Relaxed structures: ZrTiO4

Films of ZrTiO4 with (110) faces were cut to different thicknesses. Each has the bulk's composition, and bare surfaces. Indices refer to the conventional cell of the ordered crystal (C2/m). The in-plane lattice was held at the bulk's, and all atoms relaxed.

The (110) surface of ZrTiO4 (C2/m), 3.7 Å film, relaxed in r2SCAN:
12
Lattice="6.7935 -0.0023 0 -1.871 6.391 0 0 0 15.5664" pbc="T T F"
O 4.161 1.495 6.205
O 1.165 2.053 6.943
Ti 3.861 3.033 7.194
O 5.482 3.816 7.238
O 2.504 4.472 7.253
Zr 4.349 0.225 7.682
Zr 0.575 3.813 7.884
O 6.234 0.221 8.328
O 0.548 5.958 8.314
Ti 1.062 1.006 8.372
O 3.758 1.986 8.623
O 0.762 2.544 9.361

The (110) surface of ZrTiO4 (C2/m), 3.7 Å film, relaxed in PBEsol:
12
Lattice="6.7639 0 0 -1.8607 6.3728 0 0 0 15.5664" pbc="T T F"
O 4.137 1.487 6.205
O 1.169 2.063 6.941
Ti 3.833 3.016 7.197
O 5.454 3.793 7.244
O 2.493 4.465 7.252
Zr 4.33 0.222 7.679
Zr 0.573 3.808 7.887
O 6.213 0.236 8.322
O 0.549 5.937 8.314
Ti 1.071 1.014 8.369
O 3.734 1.966 8.625
O 0.766 2.542 9.361

The (110) surface of ZrTiO4 (C2/m), 7.4 Å film, relaxed in r2SCAN:
24
Lattice="6.7935 -0.0023 0 -1.871 6.391 0 0 0 19.2489" pbc="T T F"
O 4.044 1.442 6.369
O 1.47 2.287 7.02
Ti 3.586 2.953 7.224
O 5.236 3.76 7.182
O 2.47 4.608 7.186
Zr 0.377 3.955 7.618
Zr 4.406 0.132 7.853
O 0.399 6.007 7.998
O 6.385 0.494 8.075
Ti 1.186 1.107 8.438
O 3.508 2.016 8.823
O 0.529 3.012 9.302
O 2.524 6.243 9.947
O 1.416 0.848 10.426
Ti 3.738 1.757 10.811
O 5.332 2.368 11.173
O 2.653 3.247 11.251
Zr 0.518 2.731 11.396
Zr 2.676 5.3 11.631
Ti -0.534 6.302 12.025
O 0.583 4.647 12.063
O 4.61 5.493 12.066
O 3.454 0.577 12.228
O 0.88 1.422 12.88

The (110) surface of ZrTiO4 (C2/m), 7.4 Å film, relaxed in PBEsol:
24
Lattice="6.7639 0 0 -1.8607 6.3728 0 0 0 19.2489" pbc="T T F"
O 4.018 1.441 6.37
O 1.463 2.289 7.019
Ti 3.565 2.949 7.23
O 5.215 3.75 7.183
O 2.453 4.603 7.185
Zr 0.379 3.947 7.627
Zr 4.374 0.141 7.853
O 0.394 5.993 8.008
O 6.35 0.503 8.08
Ti 1.178 1.118 8.443
O 3.49 2.011 8.822
O 0.53 2.996 9.304
O 2.512 6.234 9.945
O 1.413 0.847 10.426
Ti 3.725 1.74 10.806
O 5.317 2.355 11.169
O 2.648 3.238 11.241
Zr 0.529 2.717 11.395
Zr 2.663 5.283 11.622
Ti -0.523 6.282 12.019
O 0.589 4.628 12.064
O 4.591 5.48 12.066
O 3.44 0.569 12.23
O 0.885 1.417 12.879

The (110) surface of ZrTiO4 (C2/m), 11.0 Å film, relaxed in r2SCAN:
36
Lattice="6.7935 -0.0023 0 -1.871 6.391 0 0 0 22.9314" pbc="T T F"
O 4.027 1.42 6.414
O 1.451 2.285 7.012
O 5.214 3.788 7.064
Ti 3.566 2.972 7.206
O 2.442 4.636 7.223
Zr 0.345 3.98 7.533
Zr 4.365 0.159 7.935
O 0.366 6.019 8.033
O 6.36 0.465 8.172
Ti 1.156 1.126 8.469
O 3.492 2.121 8.831
O 0.403 2.999 9.202
O 4.25 0.022 10.041
O 1.487 0.999 10.49
Ti 3.654 1.781 10.813
O 5.214 2.477 11.18
Zr 0.414 2.812 11.243
O 2.574 3.305 11.22
O 0.479 4.775 11.712
Zr 2.639 5.268 11.689
O 4.632 5.6 11.752
Ti -0.601 6.299 12.118
O 3.437 0.69 12.441
O 0.674 1.667 12.89
O 2.65 5.081 13.729
O -0.439 5.959 14.101
Ti 3.768 0.563 14.462
O 5.358 1.222 14.759
O 2.687 2.061 14.898
Zr 0.559 1.53 14.996
Zr 2.708 4.1 15.398
O 0.611 3.444 15.709
Ti -0.512 5.108 15.725
O 4.632 4.29 15.867
O 1.602 5.795 15.919
O 0.897 0.269 16.518

The (110) surface of ZrTiO4 (C2/m), 11.0 Å film, relaxed in PBEsol:
36
Lattice="6.7639 0 0 -1.8607 6.3728 0 0 0 22.9314" pbc="T T F"
O 3.998 1.423 6.417
O 1.443 2.291 7.016
O 5.191 3.78 7.072
Ti 3.541 2.97 7.216
O 2.425 4.635 7.222
Zr 0.345 3.977 7.546
Zr 4.333 0.171 7.938
O 0.358 6.007 8.043
O 6.323 0.482 8.177
Ti 1.148 1.14 8.477
O 3.47 2.116 8.835
O 0.405 2.994 9.21
O 4.229 0.024 10.039
O 1.481 1 10.493
Ti 3.638 1.772 10.812
O 5.198 2.469 11.174
Zr 0.422 2.801 11.247
O 2.566 3.299 11.218
O 0.476 4.76 11.714
Zr 2.62 5.257 11.684
O 4.609 5.59 11.757
Ti -0.595 6.287 12.119
O 3.422 0.686 12.438
O 0.675 1.663 12.893
O 2.637 5.065 13.721
O -0.428 5.942 14.096
Ti 3.755 0.546 14.454
O 5.344 1.204 14.755
O 2.684 2.052 14.888
Zr 0.571 1.515 14.994
Zr 2.698 4.082 15.385
O 0.617 3.424 15.709
Ti -0.499 5.089 15.715
O 4.615 4.279 15.859
O 1.599 5.768 15.916
O 0.905 0.263 16.514
